Crystal record: Bi2CrNiO6 (P4mm)

Bi2CrNiO6 was modelled from Bi2FeCoO6 (P4mm) by replacing Fe by Cr, then replacing Co by Ni.

Method
VASP relaxed the cell in PBEsol, with PBE PAW potentials (O, Cr_pv, Ni, Bi_d), a 520 eV cutoff, Gaussian smearing of 0.1 eV. A copy was also relaxed with the machine-learned potential SevenNet-0.

Computing times, on virtual CPUs of a shared server
Method | k-points | One run
PBEsol (VASP) | 9×9×4 | 5.3 min on 2 CPUs
SevenNet-0 | n/a | under 1 s on 1 CPU
One run is the wall time to compute the 10-atom cell from scratch, at fixed geometry with those k-points, plus any analysis of its bands, orbitals and charges, which differs between methods.

A machine-learned potential finds that this structure, once disturbed, distorts and gains at least 62 meV per atom. The density of states is a broadened average over interpolated bands, and can be 20% or more from the value at the Fermi level itself. PBEsol often misses the gap of magnetic compounds like this one. Bulk Bi2CrNiO6 was computed with parallel spins. At its relaxed geometry under PBEsol, one antiparallel start ends about 45 meV per magnetic atom higher, and no other order was tried.

Structure
data_Bi2CrNiO6
_symmetry_space_group_name_H-M 'P4mm'
_symmetry_Int_Tables_number 99
_cell_length_a 3.734
_cell_length_b 3.734
_cell_length_c 8.595
_cell_angle_alpha 90
_cell_angle_beta 90
_cell_angle_gamma 90
loop_
_atom_site_label
_atom_site_fract_x
_atom_site_fract_y
_atom_site_fract_z
O1 0.5 0.5 0.0723
O2 0.5 0.5 0.6056
O3 0 0.5 0.3518
O4 0 0.5 0.8566
Cr1 0.5 0.5 0.8111
Ni1 0.5 0.5 0.3004
Bi1 0 0 0.0281
Bi2 0 0 0.5095

Properties
Formation energy (eV/atom): PBEsol gives −1.322
Spin moment per atom (μB): PBEsol gives 0.39
Volume per atom (Å³): PBEsol gives 11.99, SevenNet-0 gives 12.89
Density of states at E_F (states/eV per atom): PBEsol gives 0.39

It has no band gap in PBEsol.

Stability
At 0 K, SevenNet-0 finds it unstable, with imaginary vibration at the zone centre (down to 143i cm⁻¹).